Relaxed structures: FePI

One point defect at a time was put into FePI: P vacancy; Fe-on-P antisite; Cu interstitial. The perfect cell has 24 atoms. Its lattice was held, and the atoms relaxed.

A neutral P vacancy in FePI (Pmn21), 24-atom cell, spin-polarized, relaxed in PBEsol (GPAW):
23
Lattice="5.105 0 -5.8602 -5.105 0 -5.8602 -5.105 7.0857 0" pbc="T T T"
I -2.248 3.49 -9.606
Fe -4.032 5.052 -8.951
P -5.174 3.467 -7.897
P -0.069 3.619 -7.897
I -2.741 1.773 -6.659
I 2.276 1.752 -6.665
I -7.846 5.312 -6.659
I -2.829 5.334 -6.665
Fe 4.13 0 -5.953
Fe -6.141 3.527 -5.944
Fe -1.036 3.558 -5.944
Fe -1.13 0 -5.709
P -5.055 1.81 -5.068
P 0.05 5.276 -5.068
P -0.022 1.744 -4.957
P -5.127 5.342 -4.957
I -2.531 0 -3.665
I 2.935 0 -3.657
I -2.248 3.596 -3.746
Fe -4.032 2.033 -3.091
Fe 1.024 1.793 -3.004
Fe -4.081 5.292 -3.004
P 0.004 0 -2.082

A neutral Fe-on-P antisite in FePI (Pmn21), 24-atom cell, spin-polarized, relaxed in PBEsol (GPAW):
24
Lattice="5.105 0 -5.8602 -5.105 0 -5.8602 -5.105 7.0857 0" pbc="T T T"
I -2.335 3.536 -9.589
Fe 1.029 1.814 -8.872
Fe -4.076 5.272 -8.872
Fe -0.1 0 -8.036
P -5.131 3.522 -7.928
P -0.026 3.564 -7.928
I -2.731 1.772 -6.659
I -7.836 5.314 -6.659
I 2.329 1.757 -6.648
I -2.776 5.329 -6.648
Fe -1.027 0 -5.851
Fe 4.113 0 -5.931
Fe -6.113 3.531 -5.922
Fe -1.008 3.554 -5.922
P -5.07 1.783 -5.014
P 0.016 1.768 -4.981
P -5.09 5.318 -4.981
P 0.035 5.303 -5.014
I -2.423 0 -3.703
I 2.8 0 -3.713
I -2.335 3.549 -3.729
Fe 1.014 1.764 -2.99
Fe -4.091 5.321 -2.99
P -0.011 0 -2.067

A neutral Cu interstitial in FePI (Pmn21), 24-atom cell, spin-polarized, relaxed in PBEsol (GPAW):
25
Lattice="5.105 0 -5.8602 -5.105 0 -5.8602 -5.105 7.0857 0" pbc="T T T"
I -2.465 3.572 -9.684
Fe 1.101 1.771 -8.86
Fe -4.118 5.308 -8.872
Cu -1.167 1.771 -8.222
P -5.16 3.553 -7.947
P 0.105 3.615 -7.861
P -5 7.014 -7.861
I 2.4 1.771 -6.687
I -2.711 5.273 -6.704
I -7.816 5.355 -6.704
I -2.998 1.771 -6.57
Fe -0.966 0.031 -5.938
Fe -0.966 3.512 -5.938
Fe -6.137 3.566 -5.935
Fe -1.032 7.063 -5.935
P 0.019 1.771 -4.998
P -5.099 5.309 -5.016
P 0.006 5.319 -5.016
P -5.157 1.771 -4.946
I -2.338 3.557 -3.756
I -7.443 7.071 -3.756
I -2.465 7.057 -3.824
Fe 0.943 1.771 -3.005
Fe -4.118 5.32 -3.012
P -5.16 7.075 -2.087
